Relaxed structures: Hf3SSe2Te3

Biaxial strain was applied to Hf3SSe2Te3 in the (0001) plane. Positive strain is tensile. Indices refer to the conventional cell of the ordered crystal (P3m1). The atoms and the rest of the lattice relaxed, so that the only stress is the imposed one.

Hf3SSe2Te3 (P3m1), relaxed in r2SCAN+D3(BJ):
{"group": "P3m1", "cell": {"a": 3.829, "c": 19.4}, "sites": [["Hf", "1b", "1/3", "2/3", 0.0085], ["Hf", "1b", "1/3", "2/3", 0.3103], ["Hf", "1b", "1/3", "2/3", 0.6712], ["S", "1a", 0, 0, 0.2449], ["Se", "1a", 0, 0, 0.9298], ["Se", "1c", "2/3", "1/3", 0.087], ["Te", "1a", 0, 0, 0.5779], ["Te", "1c", "2/3", "1/3", 0.406], ["Te", "1c", "2/3", "1/3", 0.7644]]}

Hf3SSe2Te3 (P3m1), relaxed in rVV10:
{"group": "P3m1", "cell": {"a": 3.864, "c": 19.415}, "sites": [["Hf", "1b", "1/3", "2/3", 0.0088], ["Hf", "1b", "1/3", "2/3", 0.3091], ["Hf", "1b", "1/3", "2/3", 0.6715], ["S", "1a", 0, 0, 0.2432], ["Se", "1a", 0, 0, 0.9284], ["Se", "1c", "2/3", "1/3", 0.089], ["Te", "1a", 0, 0, 0.5763], ["Te", "1c", "2/3", "1/3", 0.407], ["Te", "1c", "2/3", "1/3", 0.7666]]}

Hf3SSe2Te3 (P3m1), relaxed in HSE06+D3(BJ):
{"group": "P3m1", "cell": {"a": 3.765, "c": 18.606}, "sites": [["Hf", "1b", "1/3", "2/3", 0.0079], ["Hf", "1b", "1/3", "2/3", 0.3123], ["Hf", "1b", "1/3", "2/3", 0.6697], ["S", "1a", 0, 0, 0.2425], ["Se", "1a", 0, 0, 0.9247], ["Se", "1c", "2/3", "1/3", 0.0908], ["Te", "1a", 0, 0, 0.5719], ["Te", "1c", "2/3", "1/3", 0.4124], ["Te", "1c", "2/3", "1/3", 0.7677]]}

Hf3SSe2Te3 (P3m1), -1.5% biaxial strain in the (0001) plane, relaxed in r2SCAN+D3(BJ):
{"group": "P3m1", "cell": {"a": 3.771, "c": 19.554}, "sites": [["Hf", "1b", "1/3", "2/3", 0.0084], ["Hf", "1b", "1/3", "2/3", 0.3102], ["Hf", "1b", "1/3", "2/3", 0.6715], ["S", "1a", 0, 0, 0.2439], ["Se", "1a", 0, 0, 0.9291], ["Se", "1c", "2/3", "1/3", 0.0876], ["Te", "1a", 0, 0, 0.5776], ["Te", "1c", "2/3", "1/3", 0.4064], ["Te", "1c", "2/3", "1/3", 0.7654]]}

Hf3SSe2Te3 (P3m1), -1.5% biaxial strain in the (0001) plane, relaxed in rVV10:
{"group": "P3m1", "cell": {"a": 3.806, "c": 19.592}, "sites": [["Hf", "1b", "1/3", "2/3", 0.0087], ["Hf", "1b", "1/3", "2/3", 0.3091], ["Hf", "1b", "1/3", "2/3", 0.6718], ["S", "1a", 0, 0, 0.2422], ["Se", "1a", 0, 0, 0.9277], ["Se", "1c", "2/3", "1/3", 0.0895], ["Te", "1a", 0, 0, 0.5762], ["Te", "1c", "2/3", "1/3", 0.4074], ["Te", "1c", "2/3", "1/3", 0.7673]]}

Hf3SSe2Te3 (P3m1), -1.5% biaxial strain in the (0001) plane, relaxed in HSE06+D3(BJ):
{"group": "P3m1", "cell": {"a": 3.708, "c": 18.732}, "sites": [["Hf", "1b", "1/3", "2/3", 0.0076], ["Hf", "1b", "1/3", "2/3", 0.3125], ["Hf", "1b", "1/3", "2/3", 0.6701], ["S", "1a", 0, 0, 0.2416], ["Se", "1a", 0, 0, 0.9236], ["Se", "1c", "2/3", "1/3", 0.0913], ["Te", "1a", 0, 0, 0.5716], ["Te", "1c", "2/3", "1/3", 0.413], ["Te", "1c", "2/3", "1/3", 0.7687]]}

Hf3SSe2Te3 (P3m1), -3% biaxial strain in the (0001) plane, relaxed in r2SCAN+D3(BJ):
{"group": "P3m1", "cell": {"a": 3.714, "c": 19.692}, "sites": [["Hf", "1b", "1/3", "2/3", 0.0083], ["Hf", "1b", "1/3", "2/3", 0.3101], ["Hf", "1b", "1/3", "2/3", 0.6718], ["S", "1a", 0, 0, 0.2428], ["Se", "1a", 0, 0, 0.9282], ["Se", "1c", "2/3", "1/3", 0.0882], ["Te", "1a", 0, 0, 0.5774], ["Te", "1c", "2/3", "1/3", 0.407], ["Te", "1c", "2/3", "1/3", 0.7662]]}

Hf3SSe2Te3 (P3m1), -3% biaxial strain in the (0001) plane, relaxed in rVV10:
{"group": "P3m1", "cell": {"a": 3.748, "c": 19.754}, "sites": [["Hf", "1b", "1/3", "2/3", 0.0087], ["Hf", "1b", "1/3", "2/3", 0.3092], ["Hf", "1b", "1/3", "2/3", 0.672], ["S", "1a", 0, 0, 0.2412], ["Se", "1a", 0, 0, 0.9271], ["Se", "1c", "2/3", "1/3", 0.09], ["Te", "1a", 0, 0, 0.576], ["Te", "1c", "2/3", "1/3", 0.4078], ["Te", "1c", "2/3", "1/3", 0.768]]}

Hf3SSe2Te3 (P3m1), -3% biaxial strain in the (0001) plane, relaxed in HSE06+D3(BJ):
{"group": "P3m1", "cell": {"a": 3.652, "c": 18.848}, "sites": [["Hf", "1b", "1/3", "2/3", 0.0074], ["Hf", "1b", "1/3", "2/3", 0.3124], ["Hf", "1b", "1/3", "2/3", 0.6705], ["S", "1a", 0, 0, 0.2405], ["Se", "1a", 0, 0, 0.9226], ["Se", "1c", "2/3", "1/3", 0.0918], ["Te", "1a", 0, 0, 0.5714], ["Te", "1c", "2/3", "1/3", 0.4137], ["Te", "1c", "2/3", "1/3", 0.7696]]}

Hf3SSe2Te3 (P3m1), -4.5% biaxial strain in the (0001) plane, relaxed in r2SCAN+D3(BJ):
{"group": "P3m1", "cell": {"a": 3.657, "c": 19.82}, "sites": [["Hf", "1b", "1/3", "2/3", 0.0083], ["Hf", "1b", "1/3", "2/3", 0.3101], ["Hf", "1b", "1/3", "2/3", 0.6721], ["S", "1a", 0, 0, 0.2417], ["Se", "1a", 0, 0, 0.9275], ["Se", "1c", "2/3", "1/3", 0.0888], ["Te", "1a", 0, 0, 0.5771], ["Te", "1c", "2/3", "1/3", 0.4074], ["Te", "1c", "2/3", "1/3", 0.767]]}

Hf3SSe2Te3 (P3m1), -4.5% biaxial strain in the (0001) plane, relaxed in rVV10:
{"group": "P3m1", "cell": {"a": 3.69, "c": 19.936}, "sites": [["Hf", "1b", "1/3", "2/3", 0.0087], ["Hf", "1b", "1/3", "2/3", 0.3088], ["Hf", "1b", "1/3", "2/3", 0.6726], ["S", "1a", 0, 0, 0.2398], ["Se", "1a", 0, 0, 0.9266], ["Se", "1c", "2/3", "1/3", 0.0905], ["Te", "1a", 0, 0, 0.576], ["Te", "1c", "2/3", "1/3", 0.408], ["Te", "1c", "2/3", "1/3", 0.7691]]}

Hf3SSe2Te3 (P3m1), -4.5% biaxial strain in the (0001) plane, relaxed in HSE06+D3(BJ):
{"group": "P3m1", "cell": {"a": 3.595, "c": 18.95}, "sites": [["Hf", "1b", "1/3", "2/3", 0.0074], ["Hf", "1b", "1/3", "2/3", 0.3125], ["Hf", "1b", "1/3", "2/3", 0.6706], ["S", "1a", 0, 0, 0.2394], ["Se", "1a", 0, 0, 0.9219], ["Se", "1c", "2/3", "1/3", 0.0925], ["Te", "1a", 0, 0, 0.5709], ["Te", "1c", "2/3", "1/3", 0.4143], ["Te", "1c", "2/3", "1/3", 0.7704]]}

Hf3SSe2Te3 (P3m1), -4.5% biaxial strain in the (0001) plane, other dimensions held, relaxed in r2SCAN+D3(BJ):
{"group": "P3m1", "cell": {"a": 3.657, "c": 19.399}, "sites": [["Hf", "1b", "1/3", "2/3", 0.0084], ["Hf", "1b", "1/3", "2/3", 0.31], ["Hf", "1b", "1/3", "2/3", 0.6718], ["S", "1a", 0, 0, 0.2404], ["Se", "1a", 0, 0, 0.9262], ["Se", "1c", "2/3", "1/3", 0.0904], ["Te", "1a", 0, 0, 0.5751], ["Te", "1c", "2/3", "1/3", 0.4091], ["Te", "1c", "2/3", "1/3", 0.7685]]}

Hf3SSe2Te3 (P3m1), -4.5% biaxial strain in the (0001) plane, other dimensions held, relaxed in rVV10:
{"group": "P3m1", "cell": {"a": 3.69, "c": 19.418}, "sites": [["Hf", "1b", "1/3", "2/3", 0.0089], ["Hf", "1b", "1/3", "2/3", 0.3088], ["Hf", "1b", "1/3", "2/3", 0.6722], ["S", "1a", 0, 0, 0.2383], ["Se", "1a", 0, 0, 0.9249], ["Se", "1c", "2/3", "1/3", 0.0924], ["Te", "1a", 0, 0, 0.5737], ["Te", "1c", "2/3", "1/3", 0.41], ["Te", "1c", "2/3", "1/3", 0.7707]]}

Hf3SSe2Te3 (P3m1), -4.5% biaxial strain in the (0001) plane, other dimensions held, relaxed in HSE06+D3(BJ):
{"group": "P3m1", "cell": {"a": 3.595, "c": 18.614}, "sites": [["Hf", "1b", "1/3", "2/3", 0.0077], ["Hf", "1b", "1/3", "2/3", 0.3121], ["Hf", "1b", "1/3", "2/3", 0.6706], ["S", "1a", 0, 0, 0.2381], ["Se", "1a", 0, 0, 0.921], ["Se", "1c", "2/3", "1/3", 0.094], ["Te", "1a", 0, 0, 0.5696], ["Te", "1c", "2/3", "1/3", 0.4153], ["Te", "1c", "2/3", "1/3", 0.7717]]}
